Relaxed structures: Pt2Pd7

Films of Pt2Pd7 with (11-20) faces were cut to different thicknesses. Each has the bulk's composition, and bare surfaces. Indices refer to the conventional cell of the ordered crystal (P-31m). On the cubic axes of the simpler crystal in which Pd and Pt aren't told apart, (11-20) is of the type {211}. The in-plane lattice was held at the bulk's, and all atoms relaxed.

Pt2Pd7 (P-31m), relaxed in PBEsol:
{"group": "P-31m", "cell": {"a": 4.754, "c": 6.729}, "sites": [["Pd", "1a", 0, 0, 0], ["Pd", "6k", 0, 0.3335, 0.3343], ["Pt", "2c", "1/3", "2/3", 0]]}

Pt2Pd7 (P-31m), relaxed in r2SCAN+D3(BJ):
{"group": "P-31m", "cell": {"a": 4.761, "c": 6.75}, "sites": [["Pd", "1a", 0, 0, 0], ["Pd", "6k", 0, 0.3334, 0.3344], ["Pt", "2c", "1/3", "2/3", 0]]}

The (11-20) surface of Pt2Pd7 (P-31m), 4.8 Å film, relaxed in r2SCAN:
18
Lattice="6.7881 0 0 0 8.2924 0 0 0 16.9624" pbc="T T F"
Pd 1.824 0 6.922
Pd 1.829 2.762 6.935
Pd 1.829 5.531 6.935
Pd 6.421 4.146 7.207
Pt 6.455 1.345 7.429
Pt 6.455 6.948 7.429
Pd 4.236 0 7.671
Pd 4.266 2.755 7.676
Pd 4.266 5.537 7.676
Pd 2.522 1.391 9.286
Pd 2.552 4.146 9.291
Pd 2.522 6.902 9.286
Pt 0.333 2.802 9.534
Pt 0.333 5.491 9.534
Pd 0.367 0 9.755
Pd 4.959 1.384 10.028
Pd 4.964 4.146 10.041
Pd 4.959 6.908 10.028

The (11-20) surface of Pt2Pd7 (P-31m), 4.8 Å film, relaxed in PBEsol:
18
Lattice="6.7293 0 0 0 8.2338 0 0 0 16.9624" pbc="T T F"
Pd 1.963 0 6.794
Pd 1.954 2.742 6.826
Pd 1.954 5.492 6.826
Pd 6.495 4.117 7.219
Pt 6.539 1.338 7.393
Pt 6.539 6.896 7.393
Pd 4.317 0 7.789
Pd 4.338 2.737 7.798
Pd 4.338 5.496 7.798
Pd 2.392 1.379 9.164
Pd 2.412 4.117 9.173
Pd 2.392 6.854 9.164
Pt 0.19 2.779 9.57
Pt 0.19 5.455 9.57
Pd 0.234 0 9.744
Pd 4.776 1.375 10.136
Pd 4.776 6.859 10.136
Pd 4.767 4.117 10.168

The (11-20) surface of Pt2Pd7 (P-31m), 7.1 Å film, relaxed in r2SCAN:
27
Lattice="6.7881 0 0 0 8.2924 0 0 0 19.3393" pbc="T T F"
Pd 2.08 0 6.593
Pd 2.112 2.749 6.595
Pd 2.112 5.543 6.595
Pt 6.703 1.382 7.349
Pd 6.688 4.146 7.315
Pt 6.703 6.911 7.349
Pd 4.446 0 7.898
Pd 4.448 2.757 7.93
Pd 4.448 5.535 7.93
Pd 2.27 4.146 8.94
Pd 2.27 1.38 8.957
Pd 2.27 6.912 8.957
Pd 0 0 9.67
Pt 0 2.774 9.67
Pt 0 5.519 9.67
Pd 4.518 1.38 10.382
Pd 4.518 4.146 10.4
Pd 4.518 6.912 10.382
Pd 2.342 0 11.441
Pd 2.34 2.757 11.409
Pd 2.34 5.535 11.409
Pt 0.086 1.382 11.99
Pd 0.1 4.146 12.024
Pt 0.086 6.911 11.99
Pd 4.709 0 12.746
Pd 4.677 2.749 12.744
Pd 4.677 5.543 12.744

The (11-20) surface of Pt2Pd7 (P-31m), 7.1 Å film, relaxed in PBEsol:
27
Lattice="6.7293 0 0 0 8.2338 0 0 0 19.3393" pbc="T T F"
Pd 2.079 0 6.618
Pd 2.106 2.734 6.622
Pd 2.106 5.5 6.622
Pd 6.64 4.117 7.325
Pt 6.653 1.369 7.355
Pt 6.653 6.865 7.355
Pd 4.416 0 7.926
Pd 4.42 2.738 7.955
Pd 4.42 5.496 7.955
Pd 2.25 4.117 8.944
Pd 2.25 1.371 8.957
Pd 2.25 6.863 8.957
Pd 0 0 9.67
Pt 0 2.753 9.67
Pt 0 5.481 9.67
Pd 4.479 1.371 10.383
Pd 4.48 4.117 10.396
Pd 4.479 6.863 10.383
Pd 2.314 0 11.414
Pd 2.309 2.738 11.384
Pd 2.309 5.496 11.384
Pt 0.077 1.369 11.984
Pd 0.09 4.117 12.015
Pt 0.077 6.865 11.984
Pd 4.65 0 12.721
Pd 4.623 2.734 12.717
Pd 4.623 5.5 12.717

The (11-20) surface of Pt2Pd7 (P-31m), 9.5 Å film, relaxed in r2SCAN:
36
Lattice="6.7881 0 0 0 8.2924 0 0 0 21.7162" pbc="T T F"
Pd 2.074 0 6.586
Pd 2.096 2.749 6.586
Pd 2.096 5.544 6.586
Pd 6.674 4.146 7.312
Pt 6.697 1.375 7.372
Pt 6.697 6.917 7.372
Pd 4.46 0 7.901
Pd 4.45 2.756 7.921
Pd 4.45 5.537 7.921
Pd 2.271 1.38 8.929
Pd 2.24 4.146 8.907
Pd 2.271 6.912 8.929
Pd 6.779 0 9.734
Pt 6.75 2.764 9.678
Pt 6.75 5.528 9.678
Pd 4.511 1.379 10.412
Pd 4.483 4.146 10.394
Pd 4.511 6.913 10.412
Pd 2.305 0 11.322
Pd 2.277 2.767 11.305
Pd 2.277 5.525 11.305
Pt 0.038 1.382 12.038
Pd 0.01 4.146 11.982
Pt 0.038 6.91 12.038
Pd 4.548 0 12.81
Pd 4.517 2.766 12.788
Pd 4.517 5.527 12.788
Pd 2.338 1.39 13.795
Pd 2.328 4.146 13.815
Pd 2.338 6.902 13.795
Pt 0.092 2.771 14.344
Pt 0.092 5.521 14.344
Pd 0.114 0 14.404
Pd 4.692 1.397 15.13
Pd 4.714 4.146 15.13
Pd 4.692 6.895 15.13

The (11-20) surface of Pt2Pd7 (P-31m), 9.5 Å film, relaxed in PBEsol:
36
Lattice="6.7293 0 0 0 8.2338 0 0 0 21.7162" pbc="T T F"
Pd 2.08 0 6.619
Pd 2.099 2.734 6.622
Pd 2.099 5.5 6.622
Pd 6.635 4.117 7.331
Pt 6.653 1.363 7.377
Pt 6.653 6.871 7.377
Pd 4.432 0 7.935
Pd 4.429 2.736 7.959
Pd 4.429 5.497 7.959
Pd 2.255 1.371 8.939
Pd 2.232 4.117 8.923
Pd 2.255 6.863 8.939
Pd 6.719 0 9.723
Pt 6.698 2.746 9.684
Pt 6.698 5.488 9.684
Pd 4.475 1.369 10.419
Pd 4.455 4.117 10.406
Pd 4.475 6.865 10.419
Pd 2.274 0 11.31
Pd 2.254 2.748 11.298
Pd 2.254 5.486 11.298
Pt 0.031 1.371 12.032
Pd 0.011 4.117 11.993
Pt 0.031 6.863 12.032
Pd 4.497 0 12.793
Pd 4.475 2.746 12.777
Pd 4.475 5.488 12.777
Pd 2.3 1.381 13.758
Pd 2.297 4.117 13.781
Pd 2.3 6.853 13.758
Pt 0.076 2.754 14.339
Pt 0.076 5.48 14.339
Pd 0.095 0 14.385
Pd 4.63 1.383 15.094
Pd 4.649 4.117 15.098
Pd 4.63 6.851 15.094

The (11-20) surface of Pt2Pd7 (P-31m), 9.5 Å film, relaxed in r2SCAN+D3(BJ):
36
Lattice="6.7498 0 0 0 8.2469 0 0 0 21.7162" pbc="T T F"
Pd 2.098 0 6.581
Pd 2.121 2.736 6.581
Pd 2.121 5.511 6.581
Pd 6.66 4.123 7.307
Pt 6.682 1.367 7.364
Pt 6.682 6.88 7.364
Pd 4.453 0 7.911
Pd 4.446 2.742 7.932
Pd 4.446 5.505 7.932
Pd 2.269 1.373 8.927
Pd 2.24 4.123 8.907
Pd 2.269 6.874 8.927
Pd 6.745 0 9.73
Pt 6.719 2.75 9.678
Pt 6.719 5.497 9.678
Pd 4.489 1.371 10.416
Pd 4.462 4.123 10.4
Pd 4.489 6.876 10.416
Pd 2.288 0 11.316
Pd 2.261 2.752 11.3
Pd 2.261 5.495 11.3
Pt 0.03 1.374 12.038
Pd 0.005 4.123 11.987
Pt 0.03 6.873 12.038
Pd 4.51 0 12.809
Pd 4.481 2.751 12.789
Pd 4.481 5.496 12.789
Pd 2.304 1.382 13.785
Pd 2.296 4.123 13.805
Pd 2.304 6.865 13.785
Pd 0.089 0 14.41
Pt 0.067 2.756 14.352
Pt 0.067 5.491 14.352
Pd 4.629 1.387 15.136
Pd 4.652 4.123 15.135
Pd 4.629 6.86 15.136
